Relaxed structures: ScAl3O6

In ScAl3O6, one Sc atom in 4 was replaced by Co, Zn or Ge. All runs used one cell of 40 atoms, in which the atoms and the lattice relaxed.

Co substituting for Sc in ScAl3O6 (R3), 1 in 4, relaxed in PBEsol (VASP):
{"group": "R3", "cell": {"a": 9.773, "c": 13.179}, "sites": [["Al", "3a", 0, 0, 0.1477], ["Al", "3a", 0, 0, 0.3544], ["Al", "3a", 0, 0, 0.8487], ["Al", "9b", 0.0043, 0.5014, 0.1486], ["Al", "9b", 0.0054, 0.5012, 0.3523], ["Al", "9b", 0.168, 0.8294, 0.1832], ["Co", "3a", 0, 0, 0.6547], ["O", "9b", 0.0009, 0.8477, 0.7506], ["O", "9b", 0.0026, 0.345, 0.7558], ["O", "9b", 0.0045, 0.8262, 0.0867], ["O", "9b", 0.0105, 0.1827, 0.5863], ["O", "9b", 0.0147, 0.6514, 0.2469], ["O", "9b", 0.0218, 0.1572, 0.2497], ["O", "9b", 0.1702, 0.678, 0.0863], ["O", "9b", 0.1813, 0.4848, 0.5813], ["Sc", "9b", 0.1665, 0.8316, 0.9705]]}

Zn substituting for Sc in ScAl3O6 (R3), 1 in 4, spin-polarized, relaxed in PBEsol (VASP):
{"group": "R3", "cell": {"a": 9.815, "c": 13.217}, "sites": [["Al", "3a", 0, 0, 0.1482], ["Al", "3a", 0, 0, 0.3544], ["Al", "3a", 0, 0, 0.845], ["Al", "9b", 0.0029, 0.5015, 0.1491], ["Al", "9b", 0.004, 0.5019, 0.3537], ["Al", "9b", 0.1671, 0.8321, 0.182], ["O", "9b", 0.0035, 0.3444, 0.7547], ["O", "9b", 0.0036, 0.8433, 0.7561], ["O", "9b", 0.0066, 0.8281, 0.0875], ["O", "9b", 0.012, 0.6972, 0.5828], ["O", "9b", 0.0121, 0.1943, 0.5837], ["O", "9b", 0.0192, 0.1553, 0.2495], ["O", "9b", 0.1711, 0.679, 0.0871], ["O", "9b", 0.18, 0.0314, 0.9162], ["Sc", "9b", 0.0005, 0.5005, 0.6363], ["Zn", "3a", 0, 0, 0.6364]]}

Ge substituting for Sc in ScAl3O6 (R3), 1 in 4, spin-polarized, relaxed in PBEsol (VASP):
{"group": "R3", "cell": {"a": 9.837, "c": 13.229}, "sites": [["Al", "3a", 0, 0, 0.149], ["Al", "3a", 0, 0, 0.3547], ["Al", "3a", 0, 0, 0.8472], ["Al", "9b", 0.0006, 0.5003, 0.3544], ["Al", "9b", 0.001, 0.5008, 0.1487], ["Al", "9b", 0.1657, 0.8323, 0.1812], ["Ge", "3a", 0, 0, 0.6358], ["O", "9b", 0.0038, 0.3449, 0.7546], ["O", "9b", 0.005, 0.8441, 0.7558], ["O", "9b", 0.0074, 0.8291, 0.0877], ["O", "9b", 0.0113, 0.1961, 0.5834], ["O", "9b", 0.0122, 0.6978, 0.5831], ["O", "9b", 0.0192, 0.155, 0.2496], ["O", "9b", 0.1706, 0.6786, 0.0873], ["O", "9b", 0.1797, 0.0313, 0.9164], ["Sc", "9b", 0.1665, 0.8332, 0.969]]}
